Relaxed structures: NiAl

Hydrostatic pressure was applied to NiAl. The atoms and the lattice relaxed at each pressure.

NiAl (Pm-3m), at 2.5 GPa, relaxed in r2SCAN (VASP):
{"group": "Pm-3m", "cell": {"a": 2.849}, "sites": [["Al", "1b", 0.5, 0.5, 0.5], ["Ni", "1a", 0, 0, 0]]}

NiAl (Pm-3m), at 2.5 GPa, relaxed in LDA (GPAW):
{"group": "Pm-3m", "cell": {"a": 2.823}, "sites": [["Al", "1b", 0.5, 0.5, 0.5], ["Ni", "1a", 0, 0, 0]]}

NiAl (Pm-3m), at 2.5 GPa, relaxed in SCAN (GPAW):
{"group": "Pm-3m", "cell": {"a": 2.839}, "sites": [["Al", "1b", 0.5, 0.5, 0.5], ["Ni", "1a", 0, 0, 0]]}

NiAl (Pm-3m), at 5 GPa, relaxed in r2SCAN (VASP):
{"group": "Pm-3m", "cell": {"a": 2.836}, "sites": [["Al", "1b", 0.5, 0.5, 0.5], ["Ni", "1a", 0, 0, 0]]}

NiAl (Pm-3m), at 5 GPa, relaxed in LDA (GPAW):
{"group": "Pm-3m", "cell": {"a": 2.811}, "sites": [["Al", "1b", 0.5, 0.5, 0.5], ["Ni", "1a", 0, 0, 0]]}

NiAl (Pm-3m), at 5 GPa, relaxed in SCAN (GPAW):
{"group": "Pm-3m", "cell": {"a": 2.827}, "sites": [["Al", "1b", 0.5, 0.5, 0.5], ["Ni", "1a", 0, 0, 0]]}

NiAl (Pm-3m), at 10 GPa, relaxed in r2SCAN (VASP):
{"group": "Pm-3m", "cell": {"a": 2.814}, "sites": [["Al", "1b", 0.5, 0.5, 0.5], ["Ni", "1a", 0, 0, 0]]}

NiAl (Pm-3m), at 10 GPa, relaxed in LDA (GPAW):
{"group": "Pm-3m", "cell": {"a": 2.79}, "sites": [["Al", "1b", 0.5, 0.5, 0.5], ["Ni", "1a", 0, 0, 0]]}

NiAl (Pm-3m), at 10 GPa, relaxed in SCAN (GPAW):
{"group": "Pm-3m", "cell": {"a": 2.806}, "sites": [["Al", "1b", 0.5, 0.5, 0.5], ["Ni", "1a", 0, 0, 0]]}
